Relaxed structures: ZrMnPt2

One point defect at a time was put into ZrMnPt2: Mn vacancy; Zr vacancy; Pt-on-Zr antisite. The perfect cell has 32 atoms. Its lattice was held, and the atoms relaxed.

ZrMnPt2 (I4/mmm), spin-polarized, relaxed in PBEsol:
{"group": "I4/mmm", "cell": {"a": 3.999, "c": 7.866}, "sites": [["Mn", "2b", 0, 0, 0.5], ["Pt", "4d", 0, 0.5, 0.25], ["Zr", "2a", 0, 0, 0]]}

A neutral Mn vacancy in ZrMnPt2 (I4/mmm), 32-atom cell, spin-polarized, relaxed in r2SCAN:
{"group": "I4/mmm", "cell": {"a": 8.214, "c": 15.608}, "sites": [["Mn", "2b", 0, 0, 0.5], ["Mn", "4c", 0, 0.5, 0], ["Mn", "8f", 0.25, 0.25, 0.25], ["Pt", "16n", 0, 0.2491, 0.1286], ["Pt", "16n", 0, 0.2515, 0.3784], ["Zr", "4d", 0, 0.5, 0.25], ["Zr", "4e", 0, 0, 0.2538], ["Zr", "8h", 0.2354, 0.2354, 0]]}

A neutral Mn vacancy in ZrMnPt2 (I4/mmm), 32-atom cell, spin-polarized, relaxed in PBEsol:
{"group": "I4/mmm", "cell": {"a": 7.997, "c": 15.731}, "sites": [["Mn", "2b", 0, 0, 0.5], ["Mn", "4c", 0, 0.5, 0], ["Mn", "8f", 0.25, 0.25, 0.25], ["Pt", "16n", 0, 0.25, 0.1279], ["Pt", "16n", 0, 0.2505, 0.3785], ["Zr", "4d", 0, 0.5, 0.25], ["Zr", "4e", 0, 0, 0.2528], ["Zr", "8h", 0.2371, 0.2371, 0]]}

A neutral Zr vacancy in ZrMnPt2 (I4/mmm), 32-atom cell, spin-polarized, relaxed in r2SCAN:
{"group": "I4/mmm", "cell": {"a": 8.214, "c": 15.608}, "sites": [["Mn", "4d", 0, 0.5, 0.25], ["Mn", "4e", 0, 0, 0.2493], ["Mn", "8h", 0.2222, 0.2222, 0], ["Pt", "16n", 0, 0.2487, 0.1287], ["Pt", "16n", 0, 0.2492, 0.3771], ["Zr", "2b", 0, 0, 0.5], ["Zr", "4c", 0, 0.5, 0], ["Zr", "8f", 0.25, 0.25, 0.25]]}

A neutral Zr vacancy in ZrMnPt2 (I4/mmm), 32-atom cell, spin-polarized, relaxed in PBEsol:
{"group": "I4/mmm", "cell": {"a": 7.997, "c": 15.731}, "sites": [["Mn", "4d", 0, 0.5, 0.25], ["Mn", "4e", 0, 0, 0.2504], ["Mn", "8h", 0.2262, 0.2262, 0], ["Pt", "16n", 0, 0.2468, 0.1266], ["Pt", "16n", 0, 0.2496, 0.3769], ["Zr", "2b", 0, 0, 0.5], ["Zr", "4c", 0, 0.5, 0], ["Zr", "8f", 0.25, 0.25, 0.25]]}

A neutral Pt-on-Zr antisite in ZrMnPt2 (I4/mmm), 32-atom cell, spin-polarized, relaxed in r2SCAN:
{"group": "I4/mmm", "cell": {"a": 8.214, "c": 15.608}, "sites": [["Mn", "4d", 0, 0.5, 0.25], ["Mn", "4e", 0, 0, 0.2533], ["Mn", "8h", 0.235, 0.235, 0], ["Pt", "2a", 0, 0, 0], ["Pt", "16n", 0, 0.2465, 0.1278], ["Pt", "16n", 0, 0.2494, 0.3773], ["Zr", "2b", 0, 0, 0.5], ["Zr", "4c", 0, 0.5, 0], ["Zr", "8f", 0.25, 0.25, 0.25]]}

A neutral Pt-on-Zr antisite in ZrMnPt2 (I4/mmm), 32-atom cell, spin-polarized, relaxed in PBEsol:
{"group": "I4/mmm", "cell": {"a": 7.997, "c": 15.731}, "sites": [["Mn", "4d", 0, 0.5, 0.25], ["Mn", "4e", 0, 0, 0.2538], ["Mn", "8h", 0.2393, 0.2393, 0], ["Pt", "2a", 0, 0, 0], ["Pt", "16n", 0, 0.246, 0.126], ["Pt", "16n", 0, 0.25, 0.3763], ["Zr", "2b", 0, 0, 0.5], ["Zr", "4c", 0, 0.5, 0], ["Zr", "8f", 0.25, 0.25, 0.25]]}
